Relaxed structures: GeN2

In GeN2, one N atom in 16 was replaced by Ni or Ga. All runs used one cell of 24 atoms, in which the atoms and the lattice relaxed.

Ni substituting for N in GeN2 (Pa-3), 1 in 16, spin-polarized, relaxed in r2SCAN:
{"group": "R3", "cell": {"a": 6.721, "c": 16.642}, "sites": [["Ge", "3a", 0, 0, 0.5002], ["Ge", "3a", 0, 0, 0.9998], ["Ge", "9b", 0.0049, 0.503, 0.0002], ["Ge", "9b", 0.0142, 0.5075, 0.4952], ["N", "3a", 0, 0, 0.314], ["N", "3a", 0, 0, 0.7036], ["N", "3a", 0, 0, 0.7914], ["N", "9b", 0.049, 0.273, 0.5689], ["N", "9b", 0.0516, 0.277, 0.0671], ["N", "9b", 0.1063, 0.7135, 0.0978], ["N", "9b", 0.1104, 0.7168, 0.598], ["Ni", "3a", 0, 0, 0.2095]]}

Ni substituting for N in GeN2 (Pa-3), 1 in 16, spin-polarized, relaxed in PBEsol:
{"group": "R3", "cell": {"a": 6.735, "c": 16.637}, "sites": [["Ge", "3a", 0, 0, 0.0001], ["Ge", "3a", 0, 0, 0.4998], ["Ge", "9b", 0.0041, 0.5025, 0.9999], ["Ge", "9b", 0.0136, 0.5071, 0.4954], ["N", "3a", 0, 0, 0.3146], ["N", "3a", 0, 0, 0.704], ["N", "3a", 0, 0, 0.7907], ["N", "9b", 0.051, 0.2739, 0.569], ["N", "9b", 0.0533, 0.2778, 0.0673], ["N", "9b", 0.1071, 0.7151, 0.0974], ["N", "9b", 0.1111, 0.7184, 0.5978], ["Ni", "3a", 0, 0, 0.2103]]}

Ga substituting for N in GeN2 (Pa-3), 1 in 16, relaxed in r2SCAN:
{"group": "R3", "cell": {"a": 6.792, "c": 16.853}, "sites": [["Ga", "3a", 0, 0, 0.2071], ["Ge", "3a", 0, 0, 0.5016], ["Ge", "3a", 0, 0, 0.9999], ["Ge", "9b", 0.0065, 0.5035, 0.0008], ["Ge", "9b", 0.0203, 0.5119, 0.4936], ["N", "3a", 0, 0, 0.3126], ["N", "3a", 0, 0, 0.7039], ["N", "3a", 0, 0, 0.7906], ["N", "9b", 0.0517, 0.2715, 0.5706], ["N", "9b", 0.0528, 0.4411, 0.7333], ["N", "9b", 0.1082, 0.7133, 0.0968], ["N", "9b", 0.1124, 0.7205, 0.5997]]}

Ga substituting for N in GeN2 (Pa-3), 1 in 16, relaxed in PBEsol:
{"group": "R3", "cell": {"a": 6.805, "c": 16.86}, "sites": [["Ga", "3a", 0, 0, 0.2073], ["Ge", "3a", 0, 0, 0.0004], ["Ge", "3a", 0, 0, 0.5012], ["Ge", "9b", 0.0062, 0.5033, 0.0006], ["Ge", "9b", 0.0205, 0.5114, 0.4939], ["N", "3a", 0, 0, 0.3132], ["N", "3a", 0, 0, 0.7042], ["N", "3a", 0, 0, 0.7897], ["N", "9b", 0.052, 0.4422, 0.7337], ["N", "9b", 0.0537, 0.2728, 0.5706], ["N", "9b", 0.1087, 0.7152, 0.0966], ["N", "9b", 0.113, 0.7216, 0.5993]]}
